Relaxed structures: CoPt

Films of CoPt with (001) faces were cut to different thicknesses. Each has the bulk's composition, and bare surfaces. The in-plane lattice was held at the bulk's, and all atoms relaxed.

CoPt (P4/nmm), spin-polarized, relaxed in PBEsol (our DFT code):
{"group": "P4/nmm", "origin": 2, "cell": {"a": 2.673, "c": 7.225}, "sites": [["Co", "2c", 0.25, 0.25, 0.8934], ["Pt", "2c", 0.25, 0.25, 0.3547]]}

The (001) surface of CoPt (P4/nmm), 7.2 Å film, spin-polarized, relaxed in PBEsol (our DFT code):
4
Lattice="2.673 0 0 0 2.673 0 0 0 18.125" pbc="T T F"
Pt 1.336 0 6.524
Co 0 1.336 8.276
Co 1.336 0 9.849
Pt 0 1.336 11.601

The (001) surface of CoPt (P4/nmm), 7.2 Å film, spin-polarized, relaxed in r2SCAN (VASP):
4
Lattice="2.7318 0 0 0 2.7318 0 0 0 18.125" pbc="T T F"
Pt 1.366 0 6.563
Co 0 1.366 8.284
Co 1.366 0 9.841
Pt 0 1.366 11.562

The (001) surface of CoPt (P4/nmm), 14.4 Å film, spin-polarized, relaxed in PBEsol (our DFT code):
8
Lattice="2.673 0 0 0 2.673 0 0 0 25.3496" pbc="T T F"
Pt 1.336 0 6.523
Co 0 1.336 8.284
Co 1.336 0 9.839
Pt 0 1.336 11.626
Pt 1.336 0 13.724
Co 0 1.336 15.511
Co 1.336 0 17.066
Pt 0 1.336 18.827

The (001) surface of CoPt (P4/nmm), 21.7 Å film, spin-polarized, relaxed in PBEsol (our DFT code):
12
Lattice="2.673 0 0 0 2.673 0 0 0 32.5742" pbc="T T F"
Pt 1.336 0 6.52
Co 0 1.336 8.28
Co 1.336 0 9.838
Pt 0 1.336 11.626
Pt 1.336 0 13.726
Co 0 1.336 15.517
Co 1.336 0 17.057
Pt 0 1.336 18.848
Pt 1.336 0 20.948
Co 0 1.336 22.736
Co 1.336 0 24.294
Pt 0 1.336 26.054

The (001) surface of CoPt (P4/nmm), 21.7 Å film, spin-polarized, relaxed in r2SCAN (VASP):
12
Lattice="2.7318 0 0 0 2.7318 0 0 0 32.5742" pbc="T T F"
Pt 1.366 0 6.744
Co 0 1.366 8.491
Co 1.366 0 9.922
Pt 0 1.366 11.696
Pt 1.366 0 13.792
Co 0 1.366 15.569
Co 1.366 0 17.006
Pt 0 1.366 18.782
Pt 1.366 0 20.878
Co 0 1.366 22.652
Co 1.366 0 24.083
Pt 0 1.366 25.83
